Magnetic moments of Gd3TaO7 (C2221)

The starting structure is Materials Project mp-769809.

VASP relaxed the atoms and the lattice in PBE+U, with PBE PAW potentials (O, Gd, Ta_pv), a 520 eV cutoff, Gaussian smearing of 0.05 eV, U = 6 eV on Gd f and 4×4×3 k-points along the computed cell's own vectors. The spins are collinear and spin–orbit coupling is left out, so no moment has an orbital part. An atom's moment is the part within a sphere round it, so the atoms' moments needn't add up to the cell's. In a test, a search of spin orders like the one below ended with antiparallel spins for three in four known antiferromagnets, and with parallel ones for seven in eight ferromagnets.

Computing times, on virtual CPUs of a shared Intel Xeon server
Method | k-points | Work | Runs | Total CPU time
PBE+U (VASP) | 4×4×3 | 1 cell of 22 atoms, relaxed | 4 | 16 h
A total includes any relaxation, mostly from another method's geometry, and further runs for band edges, spin states, other properties or references, whose cells and meshes can differ.

The PBE+U formation energy is against the pure elements, each relaxed by the same method. It includes the fitted corrections of Wang et al. (2021) that the Materials Project uses: −0.687 eV for each O. In a test on known compounds, such values lay typically 0.05 eV per atom from measured enthalpies, and over 0.18 in one case of ten. It doesn't show whether the crystal is stable against other compounds.

The crystal is orthorhombic (C2221). Its 22-atom cell in fractional coordinates:
a, b, c = 6.595, 6.595, 7.571 Å; α, β, γ = 90°, 90°, 108.61°
O 0.9369 0.0631 0.75
O 0.6393 0.3607 0.75
O 0.3028 0.0463 0.5432
O 0.9537 0.6972 0.9568
O 0.6286 0.3714 0.25
O 0.9187 0.675 0.523
O 0.325 0.0813 0.977
O 0.0813 0.325 0.023
O 0.675 0.9187 0.477
O 0.3714 0.6286 0.75
O 0.6972 0.9537 0.0432
O 0.0463 0.3028 0.4568
O 0.3607 0.6393 0.25
O 0.0631 0.9369 0.25
Gd 0.4653 0.0008 0.259
Gd 0.9992 0.5347 0.241
Gd 0.4626 0.4626 0
Gd 0.5374 0.5374 0.5
Gd 0.5347 0.9992 0.759
Gd 0.0008 0.4653 0.741
Ta 0.0019 0.0019 0.5
Ta 0.9981 0.9981 0

Spin moments in μB, in the same order of atoms:
PBE+U: −0.01 −0.03 −0.01 −0.01 −0.03 −0.02 −0.02 −0.02 −0.02 −0.03 −0.01 −0.01 −0.03 −0.01 6.84 6.84 6.84 6.84 6.84 6.84 0.00 0.00

Net spin moment of the 22-atom cell: PBE+U gives 42.00 μB
Formation energy: PBE+U gives −3.794 eV/atom
Volume: PBE+U gives 14.18 Å³ per atom

In PBE+U the state given has parallel spins, and a gap at the computed k-points. Its spins started with sizes of 7 μB on Gd. The crystal was first relaxed from a start with parallel spins, and two other patterns of signs were then tried at that geometry. The first state is the one given. The nearest other had antiparallel spins that cancel, and lay within 1 meV per atom of Gd of it, above or below. So small a difference leaves the true order open. The relaxation kept the symmetry of the atoms and their starting spins. Any distortions of under 0.02 Å were then averaged out.